Relaxed structures: Mo3VS4Se4

Biaxial strain was applied to Mo3VS4Se4 in the (0001) plane. Positive strain is tensile. The atoms and the rest of the lattice relaxed, so that the only stress is the imposed one.

Mo3VS4Se4 (P3m1), -0.5% biaxial strain in the (0001) plane, spin-polarized, relaxed in PBE+D3(BJ) (VASP):
{"group": "P3m1", "cell": {"a": 3.196, "c": 24.68}, "sites": [["Mo", "1a", 0, 0, 0.1194], ["Mo", "1c", "2/3", "1/3", 0.3815], ["Mo", "1c", "2/3", "1/3", 0.8677], ["S", "1a", 0, 0, 0.4438], ["S", "1a", 0, 0, 0.8056], ["S", "1c", "2/3", "1/3", 0.0572], ["S", "1c", "2/3", "1/3", 0.6896], ["Se", "1a", 0, 0, 0.312], ["Se", "1a", 0, 0, 0.9373], ["Se", "1c", "2/3", "1/3", 0.189], ["Se", "1c", "2/3", "1/3", 0.5647], ["V", "1a", 0, 0, 0.6322]]}

Mo3VS4Se4 (P3m1), +0.5% biaxial strain in the (0001) plane, spin-polarized, relaxed in PBE+D3(BJ) (VASP):
{"group": "P3m1", "cell": {"a": 3.228, "c": 24.586}, "sites": [["Mo", "1a", 0, 0, 0.1195], ["Mo", "1c", "2/3", "1/3", 0.3815], ["Mo", "1c", "2/3", "1/3", 0.8677], ["S", "1a", 0, 0, 0.4436], ["S", "1a", 0, 0, 0.8058], ["S", "1c", "2/3", "1/3", 0.0575], ["S", "1c", "2/3", "1/3", 0.6894], ["Se", "1a", 0, 0, 0.3122], ["Se", "1a", 0, 0, 0.9371], ["Se", "1c", "2/3", "1/3", 0.1889], ["Se", "1c", "2/3", "1/3", 0.5647], ["V", "1a", 0, 0, 0.632]]}

Mo3VS4Se4 (P3m1), +1% biaxial strain in the (0001) plane, spin-polarized, relaxed in PBE+D3(BJ) (VASP):
{"group": "P3m1", "cell": {"a": 3.244, "c": 24.54}, "sites": [["Mo", "1a", 0, 0, 0.1196], ["Mo", "1c", "2/3", "1/3", 0.3816], ["Mo", "1c", "2/3", "1/3", 0.8677], ["S", "1a", 0, 0, 0.4436], ["S", "1a", 0, 0, 0.8059], ["S", "1c", "2/3", "1/3", 0.0576], ["S", "1c", "2/3", "1/3", 0.6892], ["Se", "1a", 0, 0, 0.3123], ["Se", "1a", 0, 0, 0.937], ["Se", "1c", "2/3", "1/3", 0.1888], ["Se", "1c", "2/3", "1/3", 0.5647], ["V", "1a", 0, 0, 0.632]]}

Mo3VS4Se4 (P3m1), +1% biaxial strain in the (0001) plane, other dimensions held, spin-polarized, relaxed in PBE+D3(BJ) (VASP):
{"group": "P3m1", "cell": {"a": 3.244, "c": 24.633}, "sites": [["Mo", "1a", 0, 0, 0.1195], ["Mo", "1c", "2/3", "1/3", 0.3815], ["Mo", "1c", "2/3", "1/3", 0.8677], ["S", "1a", 0, 0, 0.4433], ["S", "1a", 0, 0, 0.8062], ["S", "1c", "2/3", "1/3", 0.0578], ["S", "1c", "2/3", "1/3", 0.6891], ["Se", "1a", 0, 0, 0.3125], ["Se", "1a", 0, 0, 0.9368], ["Se", "1c", "2/3", "1/3", 0.1886], ["Se", "1c", "2/3", "1/3", 0.5649], ["V", "1a", 0, 0, 0.632]]}
